Relaxed structures: RuCo2

In RuCo2, a fraction x of the Co atoms was replaced by Ir. Every composition used one cell of 12 atoms with 8 of these sites, and the atoms and the lattice relaxed.

RuCo2 (Immm), relaxed in r2SCAN:
{"group": "Immm", "cell": {"a": 2.536, "b": 3.536, "c": 7.491}, "sites": [["Co", "4i", 0, 0, 0.333], ["Ru", "2a", 0, 0, 0]]}

RuCo2 (Immm), relaxed in PBEsol:
{"group": "Immm", "cell": {"a": 2.53, "b": 3.524, "c": 7.47}, "sites": [["Co", "4i", 0, 0, 0.333], ["Ru", "2a", 0, 0, 0]]}

Ru4Co5Ir3 (C2), relaxed in PBEsol:
{"group": "C2", "cell": {"a": 8.606, "b": 7.735, "c": 4.47, "beta": 100.6}, "sites": [["Co", "2a", 0, 0.6663, 0], ["Co", "2b", 0, 0.1629, 0.5], ["Co", "2b", 0, 0.8343, 0.5], ["Co", "4c", 0.2472, 0.6658, 0.7478], ["Ir", "2a", 0, 0.3319, 0], ["Ir", "4c", 0.2462, 0.8312, 0.2523], ["Ru", "2a", 0, 0.0003, 0], ["Ru", "2b", 0, 0.5087, 0.5], ["Ru", "4c", 0.2474, 0.0007, 0.7479]]}

Ru4Co3Ir5 (C2), spin-polarized, relaxed in PBEsol:
{"group": "C2", "cell": {"a": 8.754, "b": 7.879, "c": 4.556, "beta": 100.44}, "sites": [["Co", "2b", 0, 0.9156, 0.5], ["Co", "4c", 0.2496, 0.9157, 0.2485], ["Ir", "2a", 0, 0.0775, 0], ["Ir", "2a", 0, 0.4148, 0], ["Ir", "2b", 0, 0.5854, 0.5], ["Ir", "4c", 0.2474, 0.0842, 0.746], ["Ru", "2a", 0, 0.7545, 0], ["Ru", "2b", 0, 0.25, 0.5], ["Ru", "4c", 0.2483, 0.7512, 0.747]]}

RuIr2 (Immm), relaxed in r2SCAN:
{"group": "Immm", "cell": {"a": 2.7, "b": 3.825, "c": 8.111}, "sites": [["Ir", "4i", 0, 0, 0.3348], ["Ru", "2a", 0, 0, 0]]}

RuIr2 (Immm), relaxed in PBEsol:
{"group": "Immm", "cell": {"a": 2.69, "b": 3.809, "c": 8.079}, "sites": [["Ir", "4i", 0, 0, 0.3348], ["Ru", "2a", 0, 0, 0]]}
